Relaxed structures: ZrSn3S5Te3

Hydrostatic pressure was applied to ZrSn3S5Te3. The atoms and the lattice relaxed at each pressure.

ZrSn3S5Te3 (P3m1), relaxed in rev-vdW-DF2 (VASP):
{"group": "P3m1", "cell": {"a": 3.802, "c": 25.085}, "sites": [["S", "1a", 0, 0, 0.8763], ["S", "1b", "1/3", "2/3", 0.2449], ["S", "1b", "1/3", "2/3", 0.5099], ["S", "1b", "1/3", "2/3", 0.7609], ["S", "1b", "1/3", "2/3", 0.9864], ["Sn", "1a", 0, 0, 0.0443], ["Sn", "1c", "2/3", "1/3", 0.3034], ["Sn", "1c", "2/3", "1/3", 0.819], ["Te", "1a", 0, 0, 0.3812], ["Te", "1c", "2/3", "1/3", 0.1227], ["Te", "1c", "2/3", "1/3", 0.639], ["Zr", "1a", 0, 0, 0.562]]}

ZrSn3S5Te3 (P3m1), at 0.5 GPa, relaxed in r2SCAN+D3(BJ) (VASP):
{"group": "P3m1", "cell": {"a": 3.792, "c": 24.898}, "sites": [["S", "1a", 0, 0, 0.8754], ["S", "1b", "1/3", "2/3", 0.2467], ["S", "1b", "1/3", "2/3", 0.5083], ["S", "1b", "1/3", "2/3", 0.7618], ["S", "1b", "1/3", "2/3", 0.9889], ["Sn", "1a", 0, 0, 0.0461], ["Sn", "1c", "2/3", "1/3", 0.3044], ["Sn", "1c", "2/3", "1/3", 0.8189], ["Te", "1a", 0, 0, 0.3796], ["Te", "1c", "2/3", "1/3", 0.1217], ["Te", "1c", "2/3", "1/3", 0.6375], ["Zr", "1a", 0, 0, 0.5607]]}

ZrSn3S5Te3 (P3m1), at 0.5 GPa, relaxed in rev-vdW-DF2 (VASP):
{"group": "P3m1", "cell": {"a": 3.792, "c": 24.788}, "sites": [["S", "1a", 0, 0, 0.8771], ["S", "1b", "1/3", "2/3", 0.2441], ["S", "1b", "1/3", "2/3", 0.5091], ["S", "1b", "1/3", "2/3", 0.7602], ["S", "1b", "1/3", "2/3", 0.9855], ["Sn", "1a", 0, 0, 0.0442], ["Sn", "1c", "2/3", "1/3", 0.3034], ["Sn", "1c", "2/3", "1/3", 0.819], ["Te", "1a", 0, 0, 0.3821], ["Te", "1c", "2/3", "1/3", 0.1235], ["Te", "1c", "2/3", "1/3", 0.6399], ["Zr", "1a", 0, 0, 0.562]]}

ZrSn3S5Te3 (P3m1), at 1 GPa, relaxed in r2SCAN+D3(BJ) (VASP):
{"group": "P3m1", "cell": {"a": 3.782, "c": 24.65}, "sites": [["S", "1a", 0, 0, 0.876], ["S", "1b", "1/3", "2/3", 0.246], ["S", "1b", "1/3", "2/3", 0.5077], ["S", "1b", "1/3", "2/3", 0.7612], ["S", "1b", "1/3", "2/3", 0.9881], ["Sn", "1a", 0, 0, 0.0459], ["Sn", "1c", "2/3", "1/3", 0.3044], ["Sn", "1c", "2/3", "1/3", 0.819], ["Te", "1a", 0, 0, 0.3803], ["Te", "1c", "2/3", "1/3", 0.1224], ["Te", "1c", "2/3", "1/3", 0.6383], ["Zr", "1a", 0, 0, 0.5608]]}

ZrSn3S5Te3 (P3m1), at 1 GPa, relaxed in rev-vdW-DF2 (VASP):
{"group": "P3m1", "cell": {"a": 3.782, "c": 24.548}, "sites": [["S", "1a", 0, 0, 0.8778], ["S", "1b", "1/3", "2/3", 0.2433], ["S", "1b", "1/3", "2/3", 0.5083], ["S", "1b", "1/3", "2/3", 0.7597], ["S", "1b", "1/3", "2/3", 0.9849], ["Sn", "1a", 0, 0, 0.0441], ["Sn", "1c", "2/3", "1/3", 0.3034], ["Sn", "1c", "2/3", "1/3", 0.8192], ["Te", "1a", 0, 0, 0.3828], ["Te", "1c", "2/3", "1/3", 0.1242], ["Te", "1c", "2/3", "1/3", 0.6405], ["Zr", "1a", 0, 0, 0.5619]]}

ZrSn3S5Te3 (P3m1), at 1.5 GPa, relaxed in r2SCAN+D3(BJ) (VASP):
{"group": "P3m1", "cell": {"a": 3.773, "c": 24.444}, "sites": [["S", "1a", 0, 0, 0.8765], ["S", "1b", "1/3", "2/3", 0.2454], ["S", "1b", "1/3", "2/3", 0.5071], ["S", "1b", "1/3", "2/3", 0.7608], ["S", "1b", "1/3", "2/3", 0.9875], ["Sn", "1a", 0, 0, 0.0458], ["Sn", "1c", "2/3", "1/3", 0.3043], ["Sn", "1c", "2/3", "1/3", 0.819], ["Te", "1a", 0, 0, 0.3809], ["Te", "1c", "2/3", "1/3", 0.123], ["Te", "1c", "2/3", "1/3", 0.6389], ["Zr", "1a", 0, 0, 0.5608]]}

ZrSn3S5Te3 (P3m1), at 1.5 GPa, relaxed in rev-vdW-DF2 (VASP):
{"group": "P3m1", "cell": {"a": 3.772, "c": 24.35}, "sites": [["S", "1a", 0, 0, 0.8783], ["S", "1b", "1/3", "2/3", 0.2427], ["S", "1b", "1/3", "2/3", 0.5076], ["S", "1b", "1/3", "2/3", 0.7592], ["S", "1b", "1/3", "2/3", 0.9843], ["Sn", "1a", 0, 0, 0.0441], ["Sn", "1c", "2/3", "1/3", 0.3034], ["Sn", "1c", "2/3", "1/3", 0.8192], ["Te", "1a", 0, 0, 0.3834], ["Te", "1c", "2/3", "1/3", 0.1249], ["Te", "1c", "2/3", "1/3", 0.6411], ["Zr", "1a", 0, 0, 0.5619]]}
